TaV3Cu4 (Pmm2)

This crystal was derived from TaPd (P4/nmm) by replacing 75% of the Ta by V in an ordered pattern, then rearranging the Ta and V atoms into a pattern of space group Pmm2, then replacing Pd by Cu.

How was it computed?
The geometry is from r2SCAN (VASP, 500 eV cutoff) under symmetry constraints. Values from PBEsol (VASP), the machine-learned potential PET-OMat-S and MS0 (VASP) follow a separate relaxation.

Computing times, on virtual CPUs of a shared Intel Xeon server
Method | k-points | One run
r2SCAN (VASP) | 12×6×6 | 3.3 min on 8 CPUs
PBEsol (VASP) | 12×6×6 | 2.5 min on 2 CPUs
MS0 (VASP) | 12×6×6 | 3.3 min on 12 CPUs
PET-OMat-S | n/a | under 1 s on 1 CPU
One run is the wall time to compute the 8-atom cell from scratch, at fixed geometry with those k-points, plus any analysis of its bands, orbitals and charges, which differs between methods.

MS0 is the first meta-GGA “made simple”. The density of states is a broadened average over interpolated bands, and can be 20% or more from the value at the Fermi level itself.

Where are the atoms?
data_TaV3Cu4
_symmetry_space_group_name_H-M 'Pmm2'
_symmetry_Int_Tables_number 25
_cell_length_a 3.39
_cell_length_b 5.594
_cell_length_c 5.554
_cell_angle_alpha 90
_cell_angle_beta 90
_cell_angle_gamma 90
loop_
_atom_site_label
_atom_site_fract_x
_atom_site_fract_y
_atom_site_fract_z
Cu1 0 0 0.38
Cu2 0 0.5 0.3848
Cu3 0.5 0.2603 0.6075
Ta1 0 0 0.8654
V1 0 0.5 0.8766
V2 0.5 0.257 0.1346

What does the calculation predict?
Property | Method and value
Formation energy (eV/atom) | r2SCAN gives 0.098, PBEsol gives 0.108, PET-OMat-S gives 0.100, MS0 gives 0.051
Volume per atom (Å³) | r2SCAN gives 13.16, PBEsol gives 12.94, PET-OMat-S gives 13.40, MS0 gives 12.95
Bulk modulus (GPa) | PET-OMat-S gives 163
Density of states at E_F (states/eV per atom) | r2SCAN gives 0.56, PBEsol gives 0.64, MS0 gives 0.51

It has no band gap in r2SCAN, and the states at the Fermi level are mainly V d.

What is known of its stability?
At 0 K, PET-OMat-S finds no imaginary vibration in a supercell of 16 atoms. In r2SCAN it is unstable against its elements.